Relaxed structures: Cu2CrGeSe4

Biaxial strain was applied to Cu2CrGeSe4 in the (001) plane. Positive strain is tensile. The atoms and the rest of the lattice relaxed, so that the only stress is the imposed one.

Cu2CrGeSe4 (I-42m), spin-polarized, relaxed in PBEsol (GPAW):
{"group": "I-42m", "cell": {"a": 5.649, "c": 10.853}, "sites": [["Cr", "2a", 0, 0, 0], ["Cu", "4d", 0, 0.5, 0.25], ["Ge", "2b", 0, 0, 0.5], ["Se", "8i", 0.2483, 0.2483, 0.6303]]}

Cu2CrGeSe4 (I-42m), -3% biaxial strain in the (001) plane, spin-polarized, relaxed in PBEsol (GPAW):
{"group": "I-42m", "cell": {"a": 5.48, "c": 11.39}, "sites": [["Cr", "2a", 0, 0, 0], ["Cu", "4d", 0, 0.5, 0.25], ["Ge", "2b", 0, 0, 0.5], ["Se", "8i", 0.2439, 0.2439, 0.1305]]}

Cu2CrGeSe4 (I-42m), -1.5% biaxial strain in the (001) plane, spin-polarized, relaxed in PBEsol (GPAW):
{"group": "I-42m", "cell": {"a": 5.564, "c": 11.119}, "sites": [["Cr", "2a", 0, 0, 0], ["Cu", "4d", 0, 0.5, 0.25], ["Ge", "2b", 0, 0, 0.5], ["Se", "8i", 0.2493, 0.2493, 0.1304]]}

Cu2CrGeSe4 (I-42m), +1.5% biaxial strain in the (001) plane, spin-polarized, relaxed in PBEsol (GPAW):
{"group": "I-42m", "cell": {"a": 5.734, "c": 10.594}, "sites": [["Cr", "2a", 0, 0, 0], ["Cu", "4d", 0, 0.5, 0.25], ["Ge", "2b", 0, 0, 0.5], ["Se", "8i", 0.2466, 0.2466, 0.6303]]}

Cu2CrGeSe4 (I-42m), +3% biaxial strain in the (001) plane, spin-polarized, relaxed in PBEsol (GPAW):
{"group": "I-42m", "cell": {"a": 5.819, "c": 10.339}, "sites": [["Cr", "2a", 0, 0, 0], ["Cu", "4d", 0, 0.5, 0.25], ["Ge", "2b", 0, 0, 0.5], ["Se", "8i", 0.2455, 0.2455, 0.6304]]}

Cu2CrGeSe4 (I-42m), +3% biaxial strain in the (001) plane, other dimensions held, spin-polarized, relaxed in PBEsol (GPAW):
{"group": "I-42m", "cell": {"a": 5.819, "c": 10.852}, "sites": [["Cr", "2a", 0, 0, 0], ["Cu", "4d", 0, 0.5, 0.25], ["Ge", "2b", 0, 0, 0.5], ["Se", "8i", 0.246, 0.246, 0.6301]]}
